Relaxed structures: InAlPSb

One point defect at a time was put into InAlPSb: Al vacancy; Al-on-In antisite; In-on-Sb antisite. The perfect cell has 32 atoms. Its lattice was held, and the atoms relaxed.

A neutral Al vacancy in InAlPSb (Pmm2), 32-atom cell, spin-polarized, relaxed in r2SCAN (VASP):
{"group": "Fmm2", "cell": {"a": 16.849, "b": 17.148, "c": 12.075}, "sites": [["Al", "4a", 0, 0, 0.0091], ["Al", "8b", 0.25, 0.25, 0.0139], ["Al", "8c", 0, 0.2422, 0.5113], ["Al", "8d", 0.246, 0, 0.0175], ["In", "16e", 0.1179, 0.1246, 0.2383], ["In", "16e", 0.1273, 0.1209, 0.7295], ["P", "8d", 0.1209, 0, 0.1153], ["P", "8d", 0.1308, 0, 0.6082], ["P", "16e", 0.1241, 0.2497, 0.616], ["Sb", "8c", 0, 0.1002, 0.4026], ["Sb", "8c", 0, 0.129, 0.8814], ["Sb", "16e", 0.2484, 0.1246, 0.3856]]}

A neutral Al-on-In antisite in InAlPSb (Pmm2), 32-atom cell, relaxed in r2SCAN (VASP):
{"group": "Fmm2", "cell": {"a": 16.849, "b": 17.148, "c": 12.075}, "sites": [["Al", "4a", 0, 0, 0.9848], ["Al", "16e", 0.1243, 0.1243, 0.2609], ["Al", "16e", 0.1244, 0.1235, 0.765], ["In", "4a", 0, 0, 0.486], ["In", "8b", 0.25, 0.25, 0.4864], ["In", "8c", 0, 0.248, 0.9869], ["In", "8d", 0.2484, 0, 0.9867], ["P", "8c", 0, 0.1181, 0.8721], ["P", "8c", 0, 0.126, 0.3653], ["P", "16e", 0.2494, 0.1246, 0.3647], ["Sb", "8d", 0.1188, 0, 0.1287], ["Sb", "8d", 0.1258, 0, 0.6345], ["Sb", "16e", 0.1248, 0.2489, 0.6365]]}

A neutral In-on-Sb antisite in InAlPSb (Pmm2), 32-atom cell, relaxed in r2SCAN (VASP):
{"group": "Fmm2", "cell": {"a": 16.849, "b": 17.148, "c": 12.075}, "sites": [["Al", "8c", 0, 0.1267, 0.1303], ["Al", "8c", 0, 0.1294, 0.6462], ["Al", "16e", 0.2473, 0.1243, 0.6382], ["In", "4a", 0, 0, 0.5394], ["In", "8d", 0.1027, 0, 0.3468], ["In", "8d", 0.1325, 0, 0.8642], ["In", "16e", 0.1268, 0.2465, 0.3625], ["P", "16e", 0.1244, 0.1253, 0.2335], ["P", "16e", 0.1267, 0.1275, 0.7467], ["Sb", "4a", 0, 0, 0.0066], ["Sb", "8b", 0.25, 0.25, 0.0132], ["Sb", "8c", 0, 0.2481, 0.5077], ["Sb", "8d", 0.2316, 0, 0.5068]]}

A neutral In-on-Sb antisite in InAlPSb (Pmm2), 32-atom cell, relaxed in PBEsol (VASP):
{"group": "Fmm2", "cell": {"a": 16.82, "b": 17.098, "c": 12.008}, "sites": [["Al", "8c", 0, 0.1271, 0.1306], ["Al", "8c", 0, 0.1295, 0.6472], ["Al", "16e", 0.2471, 0.1238, 0.6382], ["In", "4a", 0, 0, 0.5389], ["In", "8d", 0.1015, 0, 0.3463], ["In", "8d", 0.1327, 0, 0.8648], ["In", "16e", 0.1272, 0.2463, 0.3622], ["P", "16e", 0.1246, 0.1254, 0.2335], ["P", "16e", 0.1266, 0.1272, 0.7474], ["Sb", "4a", 0, 0, 0.0067], ["Sb", "8b", 0.25, 0.25, 0.0135], ["Sb", "8c", 0, 0.2475, 0.5067], ["Sb", "8d", 0.2308, 0, 0.5057]]}
